Crystal record: Al4PAs3 (C2/m)

This crystal was modelled from In4PAs3 (C2/m; itself made from InAs by substitution) by replacing In by Al.

How was it computed?
The DFT code relaxed the cell in r2SCAN, with the DFT code's soft PAW datasets, plane waves to 500 eV, Gaussian smearing of 0.1 eV. A copy was also relaxed with the hybrid HSE06 and PBEsol.

Computing times, on virtual CPUs of a shared AMD EPYC server
Method | k-points | One run
r2SCAN | 10×10×6 | 2.5 min on 1 CPU
PBEsol | 10×10×6 | 75 s on 1 CPU
r2SCAN+SOC | 10×10×6 | 2.7 min on 6 CPUs
HSE06 | 8×8×5 | 1.9 min on 6 CPUs
One run is the wall time to compute the 8-atom cell from scratch, at fixed geometry with those k-points, plus any analysis of its bands, orbitals and charges, which differs between methods.

The formation energy's elemental references include orthorhombic P. HSE06 tends to make a metal's bands too wide and its moments too large, so a GGA is often nearer to measurement. The density of states is a broadened average over interpolated bands, and can be 20% or more from the value at the Fermi level itself.

Where are the atoms?
data_Al4PAs3
_symmetry_space_group_name_H-M 'C2/m'
_symmetry_Int_Tables_number 12
_cell_length_a 12.282
_cell_length_b 3.666
_cell_length_c 6.364
_cell_angle_alpha 90
_cell_angle_beta 99.94
_cell_angle_gamma 90
loop_
_atom_site_label
_atom_site_fract_x
_atom_site_fract_y
_atom_site_fract_z
P1 0 0.5 0
As1 0.2514 0 0.2481
As2 0 0 0.5
Al1 0.6241 0 0.3645
Al2 0.8808 0 0.1181

What is known of its stability?
At 0 K, r2SCAN finds no imaginary vibration at the zone centre, though the machine-learned potential PET-OMat-S finds a vibration that is very soft or unstable.

What does the calculation predict?
Property | r2SCAN | HSE06 | PBEsol
Formation energy (eV/atom) | −0.293 | −0.299 | −0.267
Volume per atom (Å³) | 17.64 | 17.54 | 17.51
Bulk modulus (GPa) | n/a | 96 | 93
Density of states within 0.4 eV of E_F (states/eV per atom) | 0.30 | 0.26 | 0.35
Shear modulus (GPa) | n/a | 49 | n/a
Debye temperature from elasticity (K) | n/a | 430 | n/a

It has no band gap in r2SCAN. It has none in HSE06 either.